Relaxed structures: AuCuF6

In AuCuF6, every F atom was replaced by Cl or Br. Each began in the structure of AuCuF6, and the atoms and the lattice relaxed within its symmetry.

AuCuF6 (R-3), relaxed in PBEsol (VASP):
{"group": "R-3", "cell": {"a": 5.306, "c": 13.695}, "sites": [["Au", "3b", 0, 0, 0.5], ["Cu", "3a", 0, 0, 0], ["F", "18f", 0.0047, 0.5983, 0.7486]]}

AuCuF6 (R-3), relaxed in LDA (GPAW):
{"group": "R-3", "cell": {"a": 5.022, "c": 13.832}, "sites": [["Au", "3b", 0, 0, 0.5], ["Cu", "3a", 0, 0, 0], ["F", "18f", 0.0087, 0.3727, 0.7475]]}

AuCuCl6 (R-3), relaxed in PBEsol (VASP):
{"group": "R-3", "cell": {"a": 6.124, "c": 16.076}, "sites": [["Au", "3b", 0, 0, 0.5], ["Cl", "18f", 0.0002, 0.6399, 0.252], ["Cu", "3a", 0, 0, 0]]}

AuCuBr6 (R-3), relaxed in PBEsol (VASP):
{"group": "R-3", "cell": {"a": 6.548, "c": 16.805}, "sites": [["Au", "3b", 0, 0, 0.5], ["Br", "18f", 0.0005, 0.3574, 0.747], ["Cu", "3a", 0, 0, 0]]}

AuCuBr6 (R-3), relaxed in LDA (GPAW):
{"group": "R-3", "cell": {"a": 6.347, "c": 16.83}, "sites": [["Au", "3b", 0, 0, 0.5], ["Br", "18f", 0.0043, 0.3445, 0.7471], ["Cu", "3a", 0, 0, 0]]}
